Relaxed structures: GeSi5

In GeSi5, every Ge atom was replaced by C or Sn. Each began in the structure of GeSi5, and the atoms and the lattice relaxed within its symmetry.

GeSi5 (I-4m2), relaxed in WC (ABINIT):
{"group": "I-4m2", "cell": {"a": 3.866, "c": 16.397}, "sites": [["Ge", "2d", 0, 0.5, 0.75], ["Si", "2b", 0, 0, 0.5], ["Si", "4e", 0, 0, 0.1644], ["Si", "4f", 0, 0.5, 0.0824]]}

SnSi5 (I-4m2), relaxed in WC (ABINIT):
{"group": "I-4m2", "cell": {"a": 3.962, "c": 16.908}, "sites": [["Si", "2b", 0, 0, 0.5], ["Si", "4e", 0, 0, 0.1555], ["Si", "4f", 0, 0.5, 0.0783], ["Sn", "2d", 0, 0.5, 0.75]]}
